Relaxed structures: W2Se3Te

One point defect at a time was put into W2Se3Te: Te vacancy; Te interstitial. The perfect cell has 36 atoms. Its lattice was held, and the atoms relaxed.

W2Se3Te (P-3m1), relaxed in rVV10:
{"group": "P-3m1", "cell": {"a": 3.411, "c": 26.946}, "sites": [["Se", "2d", "1/3", "2/3", 0.3165], ["Se", "2d", "1/3", "2/3", 0.4409], ["Se", "2d", "1/3", "2/3", 0.8014], ["Te", "2d", "1/3", "2/3", 0.9343], ["W", "2d", "1/3", "2/3", 0.1368], ["W", "2d", "1/3", "2/3", 0.6213]]}

A neutral Te vacancy in W2Se3Te (P-3m1), 36-atom cell, relaxed in rVV10:
{"group": "P31m", "cell": {"a": 5.907, "c": 26.946}, "sites": [["Se", "1a", 0, 0, 0.3099], ["Se", "1a", 0, 0, 0.4343], ["Se", "1a", 0, 0, 0.9522], ["Se", "2b", "1/3", "2/3", 0.3099], ["Se", "2b", "1/3", "2/3", 0.4343], ["Se", "2b", "1/3", "2/3", 0.9442], ["Se", "3c", 0, 0.3332, 0.191], ["Se", "3c", 0, 0.3338, 0.5529], ["Se", "3c", 0, 0.3338, 0.0666], ["Te", "2b", "1/3", "2/3", 0.8152], ["Te", "3c", 0, 0.3322, 0.6858], ["W", "1a", 0, 0, 0.1288], ["W", "1a", 0, 0, 0.6144], ["W", "2b", "1/3", "2/3", 0.1289], ["W", "2b", "1/3", "2/3", 0.6148], ["W", "3c", 0, 0.3036, 0.8851], ["W", "3c", 0, 0.3333, 0.3721]]}

A neutral Te interstitial in W2Se3Te (P-3m1), 36-atom cell, relaxed in rVV10:
37
Lattice="0 5.9074 0 -5.116 -2.9537 0 0 0 26.9463" pbc="T T T"
Se -3.916 -1.678 2.034
Se -2.197 1.278 2.027
Se -0.501 4.216 2.027
W -2.199 -0.698 3.685
W -3.907 2.252 3.685
W -0.497 2.255 3.693
Se -3.9 -1.688 5.345
Se -2.199 1.266 5.346
Se -0.492 4.224 5.346
Se -2.09 -0.766 8.171
Se -3.793 2.192 8.171
Se -0.385 2.19 8.169
W -3.796 -1.748 9.832
W -2.084 1.201 9.829
W -0.378 4.157 9.829
Se -2.08 -0.777 11.481
Se -3.778 2.188 11.481
Se -0.386 2.191 11.486
Se -3.689 0.159 14.17
Se -0.277 0.16 14.17
Se -1.994 3.119 14.406
W -3.897 -1.69 15.906
W -1.976 0.917 15.895
W -0.078 4.205 15.895
Te -1.996 3.121 17.47
Te -0.279 0.138 17.924
Te -3.67 0.171 17.924
Te -1.328 2.735 20.191
Te -2.368 -0.581 22.466
Te -4.093 2.339 22.466
Te -0.65 2.344 22.912
W -3.869 -1.705 24.479
W -2.564 1.262 24.492
W -0.67 4.542 24.492
Se -0.653 2.345 25.992
Se -2.371 -0.604 26.218
Se -4.074 2.353 26.218
